Crystal record: Sc6CuTe2 (P-62m)

The starting structure is a calculated one from the Open Quantum Materials Database.

Our DFT code relaxed the cell in r2SCAN, with our DFT code's soft PAW datasets, plane waves to 500 eV, Gaussian smearing of 0.1 eV. A copy was also relaxed with the hybrid HSE06 (our DFT code) and PBEsol (our DFT code).

Computing times, on virtual CPUs of a shared Intel Xeon server
Method | k-points | One run
r2SCAN (our DFT code) | 5×5×8 | 95 s on 1 CPU
PBEsol (our DFT code) | 5×5×8 | 49 s on 1 CPU
LAK (VASP) | 5×5×8 | not given
rMS-RPBEl (VASP) | 5×5×8 | not given
HISS (our DFT code) | 5×5×8 | 1.9 min on 6 CPUs
HSE06 (our DFT code) | 5×5×8 | 1.9 min on 6 CPUs
One run is the wall time to compute the 9-atom cell from scratch, at fixed geometry with those k-points, plus any analysis of its bands, orbitals and charges, which differs between methods.

HSE06 tends to make a metal's bands too wide and its moments too large, so a GGA is often nearer to measurement. The density of states is a broadened average over interpolated bands, and can be 20% or more from the value at the Fermi level itself.

The crystal is hexagonal (P-62m). Its primitive cell in extended XYZ format, in Å:
9
Lattice="7.7691 0 0 -3.8845 6.7282 0 0 0 3.7756" pbc="T T T"
Sc 3.067 0 0
Sc 2.351 4.072 0
Sc -1.534 2.656 0
Sc 5.886 0 1.888
Sc 0.942 1.631 1.888
Sc -2.943 5.097 1.888
Cu 0 0 0
Te 0 4.485 1.888
Te 3.885 2.243 1.888

Property | Method and value
Formation energy (eV/atom) | r2SCAN gives −0.713, HSE06 gives −0.701, PBEsol gives −0.673
Volume per atom (Å³) | r2SCAN gives 21.93, HSE06 gives 21.96, PBEsol gives 21.15
Bulk modulus (GPa) | r2SCAN gives 76, HSE06 gives 76, PBEsol gives 79
Density of states within 0.4 eV of E_F (states/eV per atom) | r2SCAN gives 1.01, HSE06 gives 0.72, PBEsol gives 1.12
Shear modulus (GPa) | r2SCAN gives 48, HSE06 gives 50, PBEsol gives 47
Debye temperature from elasticity (K) | r2SCAN gives 366, HSE06 gives 374, PBEsol gives 363

It has no band gap in r2SCAN, and the states at the Fermi level are mainly Sc d. It has none in HISS or HSE06 either.

At 0 K, PBEsol finds no imaginary vibration at the zone centre, though the machine-learned potential MACE-MPA-0 finds a vibration that is very soft or unstable.